Monoclinic Ca2RhNiIn2 from first principles

The starting structure is that of EuRhIn (P21/m), with the Rh on one of its sites replaced by Ni, and Eu replaced by Ca.

VASP relaxed the atoms and the lattice in PBE, with PBE PAW potentials (Ca_pv, Ni_pv, Rh_pv, In_d), a 520 eV cutoff, Gaussian smearing of 0.1 eV and 4×6×3 k-points along the computed cell's own vectors. The spins are collinear and spin–orbit coupling is left out, so no moment has an orbital part. An atom's moment is the part within a sphere round it, so the atoms' moments needn't add up to the cell's.

Computing times, on virtual CPUs of a shared server
Method | k-points | Work | Runs | Total CPU time
PBE (VASP) | 4×6×3 | 1 cell of 12 atoms, relaxed | 8 | 22 h
A total includes any relaxation, mostly from another method's geometry, and further runs for band edges, spin states, other properties or references, whose cells and meshes can differ.

The PBE formation energy is against the pure elements, each relaxed by the same method, and has no fitted corrections. In a test on known compounds, such values lay typically 0.05 eV per atom from measured enthalpies, and over 0.18 in one case of ten. It doesn't show whether the crystal is stable against other compounds.

The crystal is monoclinic (P21/m). Its 12-atom cell in extended XYZ format, in Å:
12
Lattice="7.2771 0 0.0235 0 4.3644 0 0.0212 0 8.2456" pbc="T T T"
Ca 0.179 3.273 5.588
Ca 3.867 3.273 6.783
Ca 7.119 1.091 2.681
Ca 3.432 1.091 1.486
Ni 5.692 3.273 1.02
Ni 1.607 1.091 7.249
Rh 1.999 3.273 3.117
Rh 5.299 1.091 5.152
In 1.11 3.273 0.489
In 4.759 3.273 3.536
In 6.188 1.091 7.78
In 2.54 1.091 4.733

Spin moments in μB, in the same order of atoms:
PBE: 0.00 0.00 0.00 0.00 0.00 0.00 0.00 0.00 0.00 0.00 0.00 0.00

Property | Method and value
Net spin moment of the 12-atom cell | PBE gives 0.00 μB
Formation energy | PBE gives −0.433 eV/atom
Volume | PBE gives 21.82 Å³ per atom

In PBE the state given has no atom with a moment of 0.1 μB or more, and no gap or one of under 0.1 eV. Its spins started with sizes of 1.5 μB on Ni. The crystal was first relaxed from a start with parallel spins, and two other patterns of signs were then tried at that geometry. Both ended with much the same moments as the first. An order that wasn't tried may lie lower. The relaxation kept the symmetry of the atoms and their starting spins. Any distortions of under 0.02 Å were then averaged out.